Relaxed structures: Na2IrO3

A uniaxial stress strained Na2IrO3 along [100]. Positive strain is tensile. Indices refer to the conventional cell of the ordered crystal (C2/m). The atoms and the rest of the lattice relaxed, so that the only stress is the imposed one.

Na2IrO3 (C2/m), +0.75% uniaxial strain along [100], spin-polarized, relaxed in PBE (VASP):
{"group": "C2/m", "cell": {"a": 5.581, "b": 9.545, "c": 5.635, "beta": 109.61}, "sites": [["Ir", "4g", 0, 0.3328, 0], ["Na", "2a", 0, 0, 0], ["Na", "2d", 0, 0.5, 0.5], ["Na", "4h", 0, 0.1604, 0.5], ["O", "4i", 0.2023, 0.5, 0.2065], ["O", "8j", 0.2453, 0.3151, 0.7967]]}

Na2IrO3 (C2/m), +1.5% uniaxial strain along [100], spin-polarized, relaxed in PBE (VASP):
{"group": "C2/m", "cell": {"a": 5.623, "b": 9.519, "c": 5.629, "beta": 109.69}, "sites": [["Ir", "4g", 0, 0.3324, 0], ["Na", "2a", 0, 0, 0], ["Na", "2d", 0, 0.5, 0.5], ["Na", "4h", 0, 0.1604, 0.5], ["O", "4i", 0.2024, 0.5, 0.2063], ["O", "8j", 0.2447, 0.3151, 0.7971]]}

Na2IrO3 (C2/m), +2.25% uniaxial strain along [100], spin-polarized, relaxed in PBE (VASP):
{"group": "C2/m", "cell": {"a": 5.664, "b": 9.493, "c": 5.623, "beta": 109.79}, "sites": [["Ir", "4g", 0, 0.332, 0], ["Na", "2a", 0, 0, 0], ["Na", "2d", 0, 0.5, 0.5], ["Na", "4h", 0, 0.1604, 0.5], ["O", "4i", 0.2024, 0.5, 0.2061], ["O", "8j", 0.244, 0.3151, 0.7975]]}

Na2IrO3 (C2/m), +2.25% uniaxial strain along [100], other dimensions held, spin-polarized, relaxed in PBE (VASP):
{"group": "C2/m", "cell": {"a": 5.664, "b": 9.571, "c": 5.658, "beta": 109.95}, "sites": [["Ir", "4g", 0, 0.3323, 0], ["Na", "2a", 0, 0, 0], ["Na", "2d", 0, 0.5, 0.5], ["Na", "4h", 0, 0.161, 0.5], ["O", "4i", 0.201, 0.5, 0.2049], ["O", "8j", 0.2439, 0.3147, 0.7989]]}
